Relaxed structures: HfZr3Se8

Shear strain was applied to HfZr3Se8 between [0001] and [1-100]. The strain is the decrease of the right angle between them, in hundredths of a radian. Only the atoms relaxed in the strained cells.

HfZr3Se8 (R-3m), +1.8% shear strain between [0001] and [1-100], relaxed in r2SCAN (VASP):
{"group": "C2/m", "cell": {"a": 8.656, "b": 4.997, "c": 12.709, "beta": 102.09}, "sites": [["Hf", "2a", 0, 0, 0], ["Se", "4i", 0.0711, 0, 0.2127], ["Se", "4i", 0.0731, 0.5, 0.716], ["Se", "4i", 0.1768, 0.5, 0.0321], ["Se", "4i", 0.1777, 0, 0.5351], ["Zr", "2d", 0, 0.5, 0.5], ["Zr", "4i", 0.2486, 0.5, 0.2491]]}

HfZr3Se8 (R-3m), +1.8% shear strain between [0001] and [1-100], relaxed in PBEsol (VASP):
{"group": "C2/m", "cell": {"a": 8.572, "b": 4.949, "c": 12.264, "beta": 102.44}, "sites": [["Hf", "2a", 0, 0, 0], ["Se", "4i", 0.0734, 0, 0.2203], ["Se", "4i", 0.0756, 0.5, 0.7233], ["Se", "4i", 0.1748, 0, 0.5263], ["Se", "4i", 0.1748, 0.5, 0.0261], ["Zr", "2d", 0, 0.5, 0.5], ["Zr", "4i", 0.2493, 0.5, 0.2512]]}

HfZr3Se8 (R-3m), +3.6% shear strain between [0001] and [1-100], relaxed in r2SCAN (VASP):
{"group": "C2/m", "cell": {"a": 8.657, "b": 4.997, "c": 12.66, "beta": 101.1}, "sites": [["Hf", "2a", 0, 0, 0], ["Se", "4i", 0.0715, 0, 0.2127], ["Se", "4i", 0.074, 0.5, 0.7161], ["Se", "4i", 0.1761, 0.5, 0.032], ["Se", "4i", 0.177, 0, 0.5351], ["Zr", "2d", 0, 0.5, 0.5], ["Zr", "4i", 0.248, 0.5, 0.2491]]}

HfZr3Se8 (R-3m), +3.6% shear strain between [0001] and [1-100], relaxed in PBEsol (VASP):
{"group": "C2/m", "cell": {"a": 8.573, "b": 4.949, "c": 12.215, "beta": 101.46}, "sites": [["Hf", "2a", 0, 0, 0], ["Se", "4i", 0.0735, 0, 0.2204], ["Se", "4i", 0.0768, 0.5, 0.7233], ["Se", "4i", 0.1741, 0, 0.5263], ["Se", "4i", 0.1743, 0.5, 0.0261], ["Zr", "2d", 0, 0.5, 0.5], ["Zr", "4i", 0.2483, 0.5, 0.2512]]}

HfZr3Se8 (R-3m), +5.4% shear strain between [0001] and [1-100], relaxed in r2SCAN (VASP):
{"group": "C2/m", "cell": {"a": 8.659, "b": 4.997, "c": 12.611, "beta": 100.12}, "sites": [["Hf", "2a", 0, 0, 0], ["Se", "4i", 0.072, 0, 0.2127], ["Se", "4i", 0.0749, 0.5, 0.7161], ["Se", "4i", 0.1754, 0.5, 0.0319], ["Se", "4i", 0.1763, 0, 0.5351], ["Zr", "2d", 0, 0.5, 0.5], ["Zr", "4i", 0.2477, 0.5, 0.2491]]}

HfZr3Se8 (R-3m), +5.4% shear strain between [0001] and [1-100], relaxed in PBEsol (VASP):
{"group": "C2/m", "cell": {"a": 8.575, "b": 4.949, "c": 12.167, "beta": 100.47}, "sites": [["Hf", "2a", 0, 0, 0], ["Se", "4i", 0.0739, 0, 0.2204], ["Se", "4i", 0.0776, 0.5, 0.7233], ["Se", "4i", 0.1735, 0, 0.5263], ["Se", "4i", 0.1737, 0.5, 0.026], ["Zr", "2d", 0, 0.5, 0.5], ["Zr", "4i", 0.2479, 0.5, 0.2512]]}
